Relaxed structures: TiSn2Se6

In TiSn2Se6, every Sn atom was replaced by Zr, Nb or W. Each began in the structure of TiSn2Se6, and the atoms and the lattice relaxed within its symmetry.

TiSn2Se6 (R-3), relaxed in rev-vdW-DF2 (VASP):
{"group": "R-3", "cell": {"a": 6.641, "c": 17.458}, "sites": [["Se", "18f", 0.0008, 0.3144, 0.9118], ["Sn", "6c", 0, 0, 0.3336], ["Ti", "3a", 0, 0, 0]]}

TiSn2Se6 (R-3), relaxed in LDA (GPAW):
{"group": "R-3", "cell": {"a": 6.544, "c": 16.688}, "sites": [["Se", "18f", 0.0017, 0.3141, 0.9094], ["Sn", "6c", 0, 0, 0.3343], ["Ti", "3a", 0, 0, 0]]}

TiZr2Se6 (R-3), relaxed in LDA (SIESTA):
{"group": "R-3", "cell": {"a": 6.307, "c": 17.714}, "sites": [["Se", "18f", 0.0001, 0.3218, 0.9113], ["Ti", "3a", 0, 0, 0], ["Zr", "6c", 0, 0, 0.3335]]}

TiNb2Se6 (R-3), relaxed in LDA (SIESTA):
{"group": "R-3", "cell": {"a": 5.96, "c": 18.044}, "sites": [["Nb", "6c", 0, 0, 0.3332], ["Se", "18f", 0.0004, 0.3282, 0.0905], ["Ti", "3a", 0, 0, 0]]}

TiW2Se6 (R-3), unstable to distortion according to a learned potential, relaxed in LDA (GPAW):
{"group": "R-3", "cell": {"a": 5.736, "c": 18.375}, "sites": [["Se", "18f", 0.0003, 0.33, 0.0889], ["Ti", "3a", 0, 0, 0], ["W", "6c", 0, 0, 0.3331]]}
